Crystal record: Ge2BiAsTe5 (P3m1)

This crystal was derived from Ge2SbAsTe5 (P3m1; itself made from Ge2As2Te5 by substitution) by replacing Sb by Bi.

How was it computed?
VASP relaxed the cell in rev-vdW-DF2, with PBE PAW potentials (Ge_d, As, Te, Bi_d), a 500 eV cutoff, Gaussian smearing of 0.1 eV. That geometry also served for the hybrid HSE06@PBE (GPAW).

Computing times, on virtual CPUs of a shared server
Method | k-points | One run
rev-vdW-DF2 (VASP) | 9×9×2 | not given
r2SCAN+rVV10 (VASP) | 9×9×2 | not given
HSE06@PBE (GPAW) | 5×5×1 | 79 s on 2 CPUs
One run is the wall time to compute the 9-atom cell from scratch, at fixed geometry with those k-points, plus any analysis of its bands, orbitals and charges, which differs between methods.

The HSE06@PBE k-mesh misses a band edge, which was reached by a step of 0.13 eV along the rev-vdW-DF2 bands. Spin-orbit coupling is left out of the properties listed below, though the crystal holds Bi and Te.

Where are the atoms?
data_Ge2BiAsTe5
_symmetry_space_group_name_H-M 'P3m1'
_symmetry_Int_Tables_number 156
_cell_length_a 4.239
_cell_length_b 4.239
_cell_length_c 16.946
_cell_angle_alpha 90
_cell_angle_beta 90
_cell_angle_gamma 120
loop_
_atom_site_label
_atom_site_fract_x
_atom_site_fract_y
_atom_site_fract_z
Ge1 0.3333 0.6667 0.6097
Ge2 0.6667 0.3333 0.4048
As1 0 0 0.8166
Bi1 0 0 0.1768
Te1 0.6667 0.3333 0.7087
Te2 0.3333 0.6667 0.9059
Te3 0.6667 0.3333 0.0685
Te4 0 0 0.5056
Te5 0.3333 0.6667 0.3033

Ge has 6 Te at 2.97 to 3.02 Å; Bi has 6 Te at 3.06 to 3.25 Å.

What does the calculation predict?
Property | Method and value
Band gap (eV) | rev-vdW-DF2 gives 0.29, HSE06@PBE gives 0.49
Formation energy (eV/atom) | rev-vdW-DF2 gives −0.100
Volume per atom (Å³) | rev-vdW-DF2 gives 29.30